Relaxed structures: BAs

A uniaxial stress strained BAs along [0001]. Positive strain is tensile. The atoms and the rest of the lattice relaxed, so that the only stress is the imposed one.

BAs (P63mc), -1.5% uniaxial strain along [0001], relaxed in r2SCAN (VASP):
{"group": "P6_3mc", "cell": {"a": 3.371, "c": 5.495}, "sites": [["As", "2b", "1/3", "2/3", 0.3749], ["B", "2b", "1/3", "2/3", 0.9995]]}

BAs (P63mc), -1.5% uniaxial strain along [0001], relaxed in PBEsol (Quantum ESPRESSO):
{"group": "P6_3mc", "cell": {"a": 3.367, "c": 5.485}, "sites": [["As", "2b", "1/3", "2/3", 0.375], ["B", "2b", "1/3", "2/3", 0.9994]]}

BAs (P63mc), -1.5% uniaxial strain along [0001], relaxed in WC (GPAW):
{"group": "P6_3mc", "cell": {"a": 3.366, "c": 5.483}, "sites": [["As", "2b", "1/3", "2/3", 0.375], ["B", "2b", "1/3", "2/3", 0.9994]]}

BAs (P63mc), -3% uniaxial strain along [0001], relaxed in r2SCAN (VASP):
{"group": "P6_3mc", "cell": {"a": 3.374, "c": 5.411}, "sites": [["As", "2b", "1/3", "2/3", 0.3757], ["B", "2b", "1/3", "2/3", 0.9987]]}

BAs (P63mc), -3% uniaxial strain along [0001], relaxed in PBEsol (Quantum ESPRESSO):
{"group": "P6_3mc", "cell": {"a": 3.372, "c": 5.401}, "sites": [["As", "2b", "1/3", "2/3", 0.3759], ["B", "2b", "1/3", "2/3", 0.9985]]}

BAs (P63mc), -3% uniaxial strain along [0001], relaxed in WC (GPAW):
{"group": "P6_3mc", "cell": {"a": 3.37, "c": 5.399}, "sites": [["As", "2b", "1/3", "2/3", 0.3759], ["B", "2b", "1/3", "2/3", 0.9985]]}

BAs (P63mc), -4.5% uniaxial strain along [0001], relaxed in r2SCAN (VASP):
{"group": "P6_3mc", "cell": {"a": 3.378, "c": 5.327}, "sites": [["As", "2b", "1/3", "2/3", 0.3766], ["B", "2b", "1/3", "2/3", 0.9978]]}

BAs (P63mc), -4.5% uniaxial strain along [0001], relaxed in PBEsol (Quantum ESPRESSO):
{"group": "P6_3mc", "cell": {"a": 3.377, "c": 5.318}, "sites": [["As", "2b", "1/3", "2/3", 0.377], ["B", "2b", "1/3", "2/3", 0.9974]]}

BAs (P63mc), -4.5% uniaxial strain along [0001], relaxed in WC (GPAW):
{"group": "P6_3mc", "cell": {"a": 3.375, "c": 5.316}, "sites": [["As", "2b", "1/3", "2/3", 0.3769], ["B", "2b", "1/3", "2/3", 0.9975]]}

BAs (P63mc), -4.5% uniaxial strain along [0001], other dimensions held, relaxed in r2SCAN (VASP):
{"group": "P6_3mc", "cell": {"a": 3.367, "c": 5.327}, "sites": [["As", "2b", "1/3", "2/3", 0.3765], ["B", "2b", "1/3", "2/3", 0.9979]]}

BAs (P63mc), -4.5% uniaxial strain along [0001], other dimensions held, relaxed in PBEsol (Quantum ESPRESSO):
{"group": "P6_3mc", "cell": {"a": 3.363, "c": 5.318}, "sites": [["As", "2b", "1/3", "2/3", 0.3768], ["B", "2b", "1/3", "2/3", 0.9976]]}

BAs (P63mc), -4.5% uniaxial strain along [0001], other dimensions held, relaxed in WC (GPAW):
{"group": "P6_3mc", "cell": {"a": 3.362, "c": 5.316}, "sites": [["As", "2b", "1/3", "2/3", 0.3767], ["B", "2b", "1/3", "2/3", 0.9977]]}
